Na2PbClF6 (Fm-3m)

Na2PbClF6 was built from Cs2PbClF6 (Fm-3m) by replacing Cs by Na.

Structure relaxed by r2SCAN in the program VASP. Relaxed separately: PBEsol (ABINIT) and the machine-learned potential PET-MAD-S 1.6.

Computing times, on virtual CPUs of a shared Intel Xeon server
Method | k-points | One run
r2SCAN (VASP) | 6×6×6 | not given
PBEsol (ABINIT) | 6×6×6 | 3 min on 8 CPUs
TPSS (VASP) | 6×6×6 | not given
PET-MAD-S 1.6 | n/a | under 1 s on 1 CPU
One run is the wall time to compute the 10-atom cell from scratch, at fixed geometry with those k-points, plus any analysis of its bands, orbitals and charges, which differs between methods.

A machine-learned potential finds that this structure, once disturbed, distorts and gains at least 281 meV per atom. The density of states is a broadened average over interpolated bands, and can be 20% or more from the value at the Fermi level itself.

data_Na2PbClF6
_symmetry_space_group_name_H-M 'Fm-3m'
_symmetry_Int_Tables_number 225
_cell_length_a 9.428
_cell_length_b 9.428
_cell_length_c 9.428
_cell_angle_alpha 90
_cell_angle_beta 90
_cell_angle_gamma 90
loop_
_atom_site_label
_atom_site_fract_x
_atom_site_fract_y
_atom_site_fract_z
F1 0 0 0.2797
Cl1 0 0 0
Na1 0.25 0.25 0.25
Pb1 0 0 0.5

Method | Formation energy (eV/atom) | Volume per atom (Å³) | Density of states at E_F (states/eV per atom) | Highest phonon at Γ (cm⁻¹)
r2SCAN | −1.832 | 20.95 | 0.84 | n/a
PBEsol | −1.688 | 20.55 | 0.77 | n/a
PET-MAD-S 1.6 | −1.841 | 21.16 | n/a | 490

It has no band gap in r2SCAN, and the states at the Fermi level are mainly Cl p and F p.

At 0 K, local-orbital PBEsol in the program SIESTA finds it unstable, with imaginary vibration at the zone centre (down to 116i cm⁻¹).